Relaxed structures: Sn2GeSiO8

Films of Sn2GeSiO8 were cut with (010) or (100) faces. Each has the bulk's composition, and bare surfaces. Indices refer to the conventional cell of the ordered crystal (Cmm2). On the tetragonal axes of the simpler crystal in which Si and Ge aren't told apart, (010) is of the type {110} and (100) is of the type {110}. The in-plane lattice was held at the bulk's, and all atoms relaxed.

The (010) surface of Sn2GeSiO8 (Cmm2), 9.6 Å film, relaxed in PBEsol (VASP):
36
Lattice="6.4074 0 0 0 6.0273 0 0 0 22.1178" pbc="T T F"
O 0 3.138 6.533
O 0 5.913 6.591
Sn 0 1.556 7.71
O 2.03 4.33 7.697
O 4.377 4.33 7.697
Ge 0 4.478 7.707
O 2.074 1.711 7.751
O 4.334 1.711 7.751
Sn 3.204 6.007 7.831
Si 3.204 3.053 8.052
O 0 5.93 9.04
O 0 3.085 9.216
O 3.204 3.104 9.743
O 3.204 5.92 9.839
Sn 3.204 1.531 11.059
O 1.192 1.664 11.059
O 5.216 1.664 11.059
Si 0 3.038 11.059
O 1.289 4.36 11.059
O 5.118 4.36 11.059
Ge 3.204 4.483 11.059
Sn 0 5.984 11.059
O 3.204 5.92 12.279
O 3.204 3.104 12.375
O 0 3.085 12.902
O 0 5.93 13.078
Si 3.204 3.053 14.066
Sn 3.204 6.007 14.287
Sn 0 1.556 14.407
O 2.074 1.711 14.367
O 4.334 1.711 14.367
O 2.03 4.33 14.421
O 4.377 4.33 14.421
Ge 0 4.478 14.411
O 0 5.913 15.527
O 0 3.138 15.584

The (100) surface of Sn2GeSiO8 (Cmm2), 9.6 Å film, relaxed in PBEsol (VASP):
36
Lattice="6.0273 0 0 0 6.4223 0 0 0 21.9076" pbc="T T F"
O 1.709 3.211 6.53
O 4.321 3.211 6.522
O 5.902 1.163 7.645
O 3.12 1.253 7.559
Si 3.04 3.211 7.621
Sn 6.007 3.211 7.559
O 3.12 5.17 7.559
O 5.902 5.259 7.645
Sn 1.541 0 7.77
Ge 4.458 0 7.927
O 1.683 3.211 8.904
O 4.373 3.211 9.012
O 4.364 0 9.73
O 1.684 0 9.773
Si 3.033 0 10.954
Sn 6.024 0 10.954
O 3.098 1.817 10.954
O 5.939 1.995 10.954
Sn 1.578 3.211 10.954
Ge 4.462 3.211 10.954
O 5.939 4.427 10.954
O 3.098 4.606 10.954
O 1.684 0 12.135
O 4.364 0 12.178
O 4.373 3.211 12.896
O 1.683 3.211 13.003
Ge 4.458 0 13.981
Sn 1.541 0 14.137
O 5.902 1.163 14.262
O 3.12 1.253 14.348
Si 3.04 3.211 14.287
Sn 6.007 3.211 14.348
O 3.12 5.17 14.348
O 5.902 5.259 14.262
O 1.709 3.211 15.377
O 4.321 3.211 15.386
